Relaxed structures: Sn2Pt2S7Te

In Sn2Pt2S7Te, a fraction x of the Sn atoms was replaced by Ti. Every composition used one cell of 12 atoms with 2 of these sites, and the atoms and the lattice relaxed.

Sn2Pt2S7Te (Cm), relaxed in r2SCAN+D3(BJ):
{"group": "Cm", "cell": {"a": 12.42, "b": 7.264, "c": 7.289, "beta": 124.07}, "sites": [["Pt", "4b", 0.1249, 0.2455, 0.6271], ["S", "2a", 0.1199, 0, 0.8557], ["S", "2a", 0.1227, 0.5, 0.8364], ["S", "2a", 0.1279, 0, 0.4152], ["S", "4b", 0.3568, 0.2486, 0.8596], ["S", "4b", 0.3912, 0.2491, 0.3935], ["Sn", "2a", 0.365, 0, 0.1178], ["Sn", "2a", 0.3765, 0, 0.6292], ["Te", "2a", 0.1423, 0.5, 0.3853]]}

TiSnPt2S7Te (Cm), relaxed in PBEsol:
{"group": "Cm", "cell": {"a": 11.399, "b": 7.293, "c": 7.127, "beta": 120.83}, "sites": [["Pt", "4b", 0.1303, 0.2433, 0.6237], ["S", "2a", 0.1109, 0.5, 0.8142], ["S", "2a", 0.1122, 0, 0.8454], ["S", "2a", 0.1184, 0, 0.3861], ["S", "4b", 0.3734, 0.2448, 0.8663], ["S", "4b", 0.3882, 0.2359, 0.4125], ["Sn", "2a", 0.3655, 0, 0.1265], ["Te", "2a", 0.1583, 0.5, 0.3878], ["Ti", "2a", 0.3508, 0, 0.6351]]}

TiSnPt2S7Te (Cm), relaxed in r2SCAN+D3(BJ):
{"group": "Cm", "cell": {"a": 11.62, "b": 7.266, "c": 7.123, "beta": 121.39}, "sites": [["Pt", "4b", 0.1293, 0.2444, 0.624], ["S", "2a", 0.1129, 0.5, 0.8205], ["S", "2a", 0.1154, 0, 0.8523], ["S", "2a", 0.1219, 0, 0.3877], ["S", "4b", 0.371, 0.2447, 0.8657], ["S", "4b", 0.3893, 0.2392, 0.409], ["Sn", "2a", 0.3645, 0, 0.1264], ["Te", "2a", 0.1514, 0.5, 0.3821], ["Ti", "2a", 0.3545, 0, 0.6339]]}

Ti2Pt2S7Te (Cm), relaxed in PBEsol:
{"group": "Cm", "cell": {"a": 11.055, "b": 7.502, "c": 6.809, "beta": 124.81}, "sites": [["Pt", "4b", 0.1367, 0.24, 0.638], ["S", "2a", 0.0871, 0, 0.8402], ["S", "2a", 0.0993, 0, 0.3725], ["S", "2a", 0.132, 0.5, 0.8398], ["S", "4b", 0.3779, 0.2186, 0.3781], ["S", "4b", 0.3987, 0.2227, 0.9039], ["Te", "2a", 0.1672, 0.5, 0.4053], ["Ti", "2a", 0.336, 0, 0.0799], ["Ti", "2a", 0.3519, 0, 0.6223]]}

Ti2Pt2S7Te (Cm), relaxed in r2SCAN+D3(BJ):
{"group": "Cm", "cell": {"a": 11.331, "b": 7.48, "c": 6.875, "beta": 124.79}, "sites": [["Pt", "4b", 0.1343, 0.2424, 0.6365], ["S", "2a", 0.0956, 0, 0.8499], ["S", "2a", 0.1068, 0, 0.3803], ["S", "2a", 0.1314, 0.5, 0.8425], ["S", "4b", 0.3804, 0.2214, 0.3795], ["S", "4b", 0.3908, 0.2247, 0.8951], ["Te", "2a", 0.1599, 0.5, 0.4014], ["Ti", "2a", 0.3393, 0, 0.0832], ["Ti", "2a", 0.3561, 0, 0.6206]]}
